Relaxed structures: TaSe2

In TaSe2, a fraction x of the Ta atoms was replaced by Nb. Every composition used one cell of 12 atoms with 4 of these sites, and the atoms and the lattice relaxed.

TaSe2 (R-3m), relaxed in LDA (VASP):
{"group": "R-3m", "cell": {"a": 3.395, "c": 19.014}, "sites": [["Se", "6c", 0, 0, 0.2457], ["Ta", "3a", 0, 0, 0]]}

Ta3NbSe8 (R-3m), relaxed in rVV10 (our DFT code):
{"group": "R-3m", "cell": {"a": 7.046, "c": 19.434}, "sites": [["Nb", "3a", 0, 0, 0], ["Se", "6c", 0, 0, 0.2473], ["Se", "18h", 0.0017, 0.5008, 0.2471], ["Ta", "9e", 0, 0.5, 0]]}

TaNb3Se8 (R-3m), relaxed in r2SCAN+D3(BJ) (our DFT code):
{"group": "R-3m", "cell": {"a": 6.959, "c": 19.24}, "sites": [["Nb", "9d", 0, 0.5, 0.5], ["Se", "6c", 0, 0, 0.2524], ["Se", "18h", 0.0019, 0.501, 0.2521], ["Ta", "3b", 0, 0, 0.5]]}

TaNb3Se8 (R-3m), relaxed in rVV10 (our DFT code):
{"group": "R-3m", "cell": {"a": 7.028, "c": 19.485}, "sites": [["Nb", "9d", 0, 0.5, 0.5], ["Se", "6c", 0, 0, 0.2534], ["Se", "18h", 0.0017, 0.5008, 0.2532], ["Ta", "3b", 0, 0, 0.5]]}

NbSe2 (R-3m), relaxed in LDA (VASP):
{"group": "R-3m", "cell": {"a": 3.387, "c": 18.959}, "sites": [["Nb", "3a", 0, 0, 0], ["Se", "6c", 0, 0, 0.2449]]}
